Mg2ScNi3 (P4/mmm)

This crystal was derived from Mg2ScPd3 (P4/mmm) by replacing Pd by Ni.

Method
The geometry is from r2SCAN (our DFT code, 500 eV cutoff) under symmetry constraints. Single-point runs followed with RPA@r2SCAN (VASP). Values from the hybrid HSE06 (our DFT code) and PBEsol (our DFT code) follow a separate relaxation.

Computing times, on virtual CPUs of a shared Intel Xeon server
Method | k-points | One run
r2SCAN (our DFT code) | 11×11×4 | 38 s on 1 CPU
PBEsol (our DFT code) | 11×11×4 | 48 s on 1 CPU
r2SCAN (our DFT code, second run) | 11×11×4 | 41 s on 1 CPU
HSE12 (our DFT code) | 9×9×3 | 72 s on 2 CPUs
HSE06 (our DFT code) | 9×9×3 | 75 s on 2 CPUs
RPA@r2SCAN (VASP) | n/a | not given
One run is the wall time to compute the 6-atom cell from scratch, at fixed geometry with those k-points, plus any analysis of its bands, orbitals and charges, which differs between methods. The RPA's time for a cell covers about twenty starts of its program, on the primitive cell and several k-meshes, which count as one run.

The properties listed below are for a state with no moment on Ni. The RPA's numerical error is about 5 meV per atom in a crystal with a clear gap and 15 in one without, or at times three times that, so it doesn't resolve smaller differences. Its formation energies count from magnetic elements whose own energies can be 0.1 to 0.2 eV per atom off. HSE06 tends to make a metal's bands too wide and its moments too large, so a GGA is often nearer to measurement. The density of states is a broadened average over interpolated bands, and can be 20% or more from the value at the Fermi level itself.

Structure
The crystal is tetragonal (P4/mmm). Its primitive cell in extended XYZ format, in Å:
6
Lattice="2.2094 0 2.2094 2.2094 0 -2.2094 0 8.846 0" pbc="T T T"
Mg 0 2.99 0
Mg 0 5.856 0
Sc 0 0 0
Ni 2.209 4.423 0
Ni 2.209 1.495 0
Ni 2.209 7.351 0

Properties
Property | r2SCAN | HSE06 | PBEsol | RPA@r2SCAN
Formation energy (eV/atom) | −0.224 | −0.288 | −0.246 | −0.246
Volume per atom (Å³) | 14.39 | 14.48 | 14.23 | n/a
Bulk modulus (GPa) | n/a | 98 | 101 | n/a
Density of states at E_F (states/eV per atom) | 0.57 | 0.30 | 0.60 | n/a
Highest phonon at Γ (cm⁻¹) | 337 | 339 | 328 | n/a

It has no band gap in r2SCAN. It has none in HSE12 or HSE06 either.

Stability
At 0 K, r2SCAN finds no imaginary vibration at the zone centre.